Computed properties of Ag4MnCoAl2S8 (C2)

Ag4MnCoAl2S8 was derived from Ag2MnAlS4 (I-4) by replacing 50% of the Mn by Co in an ordered pattern.

Method
r2SCAN: meta-GGA DFT (VASP), gave the structure
PBEsol: plane-wave DFT (Quantum ESPRESSO), relaxed for itself
MACE-MPA-0: machine-learned potential, relaxed for itself

Computing times, on virtual CPUs of a shared AMD EPYC server
Method | k-points | One run
r2SCAN (VASP) | 5×5×4 | not given
r2SCAN (GPAW) | 5×5×4 | 32 min on 8 CPUs
PBEsol (Quantum ESPRESSO) | 5×5×4 | not given
HSE06 (VASP) | 3×3×3 | not given
MACE-MPA-0 | n/a | under 1 s on 1 CPU
PBEsol+DMFT (w2dynamics) | 6×6×4 | not given
One run is the wall time to compute the 16-atom cell from scratch, at fixed geometry with those k-points, plus any analysis of its bands, orbitals and charges, which differs between methods. DMFT's k-points and times are for primitive cells, which can have fewer atoms, and one run covers its bands and all the iterations of its loop.

r2SCAN tends to overstate a metal's moments. The formation energy's elemental references include antiferromagnetic fcc Mn and the S8 molecule. The spins were started parallel, and another order may lie lower.

Structure
The crystal is monoclinic (C2). Its primitive cell in POSCAR format:
Ag4MnCoAl2S8
1.0
-2.8182 2.8144 -5.2965
2.8182 -2.8144 -5.2965
-5.6416 -5.634 0
Al S Co Mn Ag
2 8 1 1 4
Direct
0.0011 0.4987 0.7542
0.4987 0.0011 0.2458
0.1476 0.6052 0.9807
0.6336 0.1076 0.4786
0.11 0.1451 0.737
0.6028 0.6476 0.2289
0.1076 0.6336 0.5214
0.6052 0.1476 0.0193
0.6476 0.6028 0.7711
0.1451 0.11 0.263
0.5009 0.5009 0
0.9992 0.9992 0.5
0.9957 0.9957 0
0.5041 0.5041 0.5
0.5042 0.9966 0.7525
0.9966 0.5042 0.2475

Stability
At 0 K, MACE-MPA-0 finds no imaginary vibration in a supercell of 64 atoms.

Properties
Method | Formation energy (eV/atom) | Spin moment per atom (μB) | Volume per atom (Å³) | Bulk modulus (GPa)
r2SCAN | −0.652 | 0.38 | 21.02 | n/a
PBEsol | −0.461 | 0.40 | 20.17 | n/a
MACE-MPA-0 | −0.484 | n/a | 21.45 | 60

It has no band gap in r2SCAN, and the states at the Fermi level are mainly S p and Ag d. Dynamical mean-field theory (PBEsol+DMFT in w2dynamics; U = 7.3 eV and J = 0.88 eV on Co d; U = 6 eV and J = 0.76 eV on Mn d; a static U of 3 eV on S p) describes the paramagnet at 600 K. Such results depend on U and J, and some true Mott insulators stay metals. The paramagnet is a bad metal, in which d electrons of Co and Mn scatter too strongly to form quasiparticles, so it has no mass enhancement. It has unscreened d moments of up to 4.3 μB.